Relaxed structures: NaCdSb

Films of NaCdSb with (010) faces were cut to different thicknesses. Each has the bulk's composition, and bare surfaces. Indices refer to the conventional cell of the ordered crystal (Pnma). The in-plane lattice was held at the bulk's, and all atoms relaxed.

The (010) surface of NaCdSb (Pnma), 4.7 Å film, relaxed in r2SCAN:
12
Lattice="8.5208 0 0 0 7.9917 0 0 0 15.3585" pbc="T T F"
Sb 5.113 1.775 6.456
Sb 7.668 5.771 6.456
Na 2.828 3.808 6.604
Na 1.433 7.804 6.604
Cd 7.653 2.949 6.728
Cd 5.129 6.945 6.728
Cd 3.392 1.047 8.63
Cd 0.868 5.042 8.63
Na 7.088 0.188 8.755
Na 5.693 4.183 8.755
Sb 0.852 2.22 8.902
Sb 3.408 6.216 8.902

The (010) surface of NaCdSb (Pnma), 4.7 Å film, relaxed in PBEsol:
12
Lattice="8.438 0 0 0 7.9294 0 0 0 15.3585" pbc="T T F"
Sb 5.097 1.756 6.431
Sb 7.56 5.72 6.431
Na 2.823 3.797 6.596
Na 1.396 7.761 6.596
Cd 7.616 2.919 6.759
Cd 5.041 6.884 6.759
Cd 3.397 1.046 8.6
Cd 0.822 5.01 8.6
Na 7.042 0.168 8.762
Na 5.615 4.133 8.762
Sb 0.878 2.209 8.927
Sb 3.341 6.174 8.927

The (010) surface of NaCdSb (Pnma), 7.1 Å film, relaxed in r2SCAN:
18
Lattice="8.5208 0 0 0 7.9917 0 0 0 17.7169" pbc="T T F"
Sb 4.912 1.65 6.244
Sb 7.869 5.646 6.244
Cd 7.398 2.899 6.691
Na 2.59 3.856 6.721
Cd 5.383 6.895 6.691
Na 1.67 7.852 6.721
Na 7.13 0.175 8.858
Cd 3.832 1.252 8.858
Sb 0.856 2.196 8.858
Na 5.651 4.171 8.858
Cd 0.428 5.248 8.858
Sb 3.405 6.192 8.858
Cd 7.398 2.899 11.026
Na 2.59 3.856 10.996
Cd 5.383 6.895 11.026
Na 1.67 7.852 10.996
Sb 4.912 1.65 11.473
Sb 7.869 5.646 11.473

The (010) surface of NaCdSb (Pnma), 7.1 Å film, relaxed in PBEsol:
18
Lattice="8.438 0 0 0 7.9294 0 0 0 17.7169" pbc="T T F"
Sb 4.88 1.621 6.254
Sb 7.777 5.586 6.254
Cd 7.357 2.85 6.712
Na 2.585 3.85 6.699
Cd 5.3 6.814 6.712
Na 1.634 7.815 6.699
Na 7.06 0.181 8.858
Cd 3.807 1.245 8.858
Sb 0.881 2.207 8.858
Na 5.597 4.146 8.858
Cd 0.412 5.209 8.858
Sb 3.338 6.171 8.858
Cd 7.357 2.85 11.005
Na 2.585 3.85 11.018
Cd 5.3 6.814 11.005
Na 1.634 7.815 11.018
Sb 4.88 1.621 11.463
Sb 7.777 5.586 11.463

The (010) surface of NaCdSb (Pnma), 9.4 Å film, relaxed in r2SCAN:
24
Lattice="8.5208 0 0 0 7.9917 0 0 0 20.0754" pbc="T T F"
Sb 4.905 1.671 6.341
Sb 7.876 5.666 6.341
Na 2.622 3.856 6.649
Na 1.638 7.852 6.649
Cd 7.366 2.935 6.69
Cd 5.415 6.931 6.69
Sb 0.867 2.174 8.735
Sb 3.394 6.17 8.735
Cd 3.694 1.213 8.885
Cd 0.566 5.208 8.885
Na 7.011 0.174 9.075
Na 5.77 4.17 9.075
Na 2.751 3.821 11.001
Na 1.51 7.817 11.001
Cd 7.954 2.783 11.19
Cd 4.827 6.779 11.19
Sb 5.127 1.822 11.34
Sb 7.654 5.817 11.34
Na 6.882 0.14 13.427
Cd 3.105 1.061 13.386
Na 5.899 4.136 13.427
Cd 1.155 5.057 13.386
Sb 0.645 2.325 13.734
Sb 3.616 6.321 13.734

The (010) surface of NaCdSb (Pnma), 9.4 Å film, relaxed in PBEsol:
24
Lattice="8.438 0 0 0 7.9294 0 0 0 20.0754" pbc="T T F"
Sb 4.871 1.651 6.375
Sb 7.786 5.616 6.375
Na 2.605 3.84 6.646
Na 1.614 7.805 6.646
Cd 7.327 2.891 6.724
Cd 5.33 6.856 6.724
Sb 0.886 2.168 8.743
Sb 3.333 6.133 8.743
Cd 3.668 1.19 8.906
Cd 0.551 5.154 8.906
Na 6.958 0.164 9.058
Na 5.699 4.129 9.058
Na 2.739 3.8 11.017
Na 1.48 7.765 11.017
Cd 7.887 2.775 11.17
Cd 4.77 6.74 11.17
Sb 5.105 1.797 11.332
Sb 7.552 5.761 11.332
Na 6.824 0.124 13.43
Cd 3.108 1.074 13.351
Na 5.833 4.089 13.43
Cd 1.111 5.038 13.351
Sb 0.652 2.313 13.7
Sb 3.567 6.278 13.7

The (010) surface of NaCdSb (Pnma), 11.8 Å film, relaxed in r2SCAN:
30
Lattice="8.5208 0 0 0 7.9917 0 0 0 22.4339" pbc="T T F"
Sb 4.919 1.641 6.263
Sb 7.863 5.636 6.263
Cd 7.376 2.907 6.688
Na 2.657 3.845 6.657
Cd 5.405 6.903 6.688
Na 1.603 7.841 6.657
Cd 3.68 1.216 8.799
Sb 0.877 2.193 8.787
Cd 0.58 5.211 8.799
Sb 3.384 6.189 8.787
Na 7.047 0.169 9.018
Na 5.734 4.165 9.018
Sb 5.125 1.792 11.217
Cd 7.878 2.786 11.217
Na 2.655 3.903 11.217
Sb 7.656 5.787 11.217
Cd 4.903 6.782 11.217
Na 1.606 7.899 11.217
Na 7.047 0.169 13.416
Na 5.734 4.165 13.416
Cd 3.68 1.216 13.635
Sb 0.877 2.193 13.647
Cd 0.58 5.211 13.635
Sb 3.384 6.189 13.647
Cd 7.376 2.907 15.746
Cd 5.405 6.903 15.746
Na 2.657 3.845 15.777
Na 1.603 7.841 15.777
Sb 4.919 1.641 16.171
Sb 7.863 5.636 16.171

The (010) surface of NaCdSb (Pnma), 11.8 Å film, relaxed in PBEsol:
30
Lattice="8.438 0 0 0 7.9294 0 0 0 22.4339" pbc="T T F"
Sb 4.891 1.611 6.288
Sb 7.766 5.575 6.288
Cd 7.345 2.85 6.72
Na 2.648 3.831 6.654
Cd 5.312 6.814 6.72
Na 1.571 7.796 6.654
Cd 3.657 1.21 8.81
Sb 0.891 2.2 8.805
Cd 0.562 5.175 8.81
Sb 3.328 6.165 8.805
Na 6.981 0.166 9.005
Na 5.676 4.131 9.005
Sb 5.078 1.77 11.217
Cd 7.797 2.766 11.217
Na 2.627 3.896 11.217
Sb 7.579 5.735 11.217
Cd 4.86 6.731 11.217
Na 1.592 7.861 11.217
Na 6.981 0.166 13.429
Na 5.676 4.131 13.429
Cd 3.657 1.21 13.624
Sb 0.891 2.2 13.629
Cd 0.562 5.175 13.624
Sb 3.328 6.165 13.629
Cd 7.345 2.85 15.714
Cd 5.312 6.814 15.714
Na 2.648 3.831 15.779
Na 1.571 7.796 15.779
Sb 4.891 1.611 16.146
Sb 7.766 5.575 16.146
